Crystal record: MgHfZrIn (Pmma)

MgHfZrIn was built from MgZr2In (P4/mmm) by making a 1 + 1 superlattice of Zr and Hf (110) planes.

Method
We optimised the atoms and lattice with plane-wave r2SCAN in our DFT code, keeping the symmetry. For comparison we relaxed it with the hybrid HSE06 (our DFT code), PBEsol (our DFT code) and the machine-learned potential PET-OMAD-S.

Computing times, on virtual CPUs of a shared AMD EPYC server
Method | k-points | One run
r2SCAN (our DFT code) | 9×6×6 | 1.8 min on 1 CPU
r2SCAN (VASP) | 9×6×6 | not given
PBEsol (our DFT code) | 9×6×6 | 70 s on 1 CPU
MVS (VASP) | 9×6×6 | not given
r2SCAN+SOC (our DFT code) | 9×6×6 | 2.9 min on 2 CPUs
HSE06 (our DFT code) | 9×6×6 | 75 s on 8 CPUs
HISS (our DFT code) | 9×6×6 | 78 s on 8 CPUs
PET-OMAD-S | n/a | under 1 s on 1 CPU
One run is the wall time to compute the 8-atom cell from scratch, at fixed geometry with those k-points, plus any analysis of its bands, orbitals and charges, which differs between methods.

HSE06 tends to make a metal's bands too wide and its moments too large, so a GGA is often nearer to measurement. The density of states is a broadened average over interpolated bands, and can be 20% or more from the value at the Fermi level itself. The k-mesh alone can make changes of about 3% in the density of states, so its trend here is hardly resolved.

Structure
The crystal is orthorhombic (Pmma). Its primitive cell in POSCAR format:
MgHfZrIn
1.0
4.4813 0 0
0 6.2172 0
0 0 6.1852
Mg Hf Zr In
2 2 2 2
Direct
0 0 0.0016
0 0.5 0.4984
0.5 0.25 0.25
0.5 0.75 0.25
0.5 0.75 0.75
0.5 0.25 0.75
0 0.5 0.003
0 0 0.497

Properties
Formation energy (eV/atom): r2SCAN gives −0.175, HSE06 gives −0.145, PBEsol gives −0.152, PET-OMAD-S gives −0.155
Volume per atom (Å³): r2SCAN gives 21.54, HSE06 gives 21.61, PBEsol gives 20.91, PET-OMAD-S gives 20.86
Bulk modulus (GPa): PET-OMAD-S gives 83
Density of states within 0.4 eV of E_F (states/eV per atom): r2SCAN gives 0.78, HSE06 gives 0.67, PBEsol gives 0.83

It has no band gap in r2SCAN, and the states at the Fermi level are mainly Hf d and Zr d. It has none in HSE06 or HISS either.

Stability
At 0 K, PET-OMAD-S finds no imaginary vibration in a supercell of 64 atoms.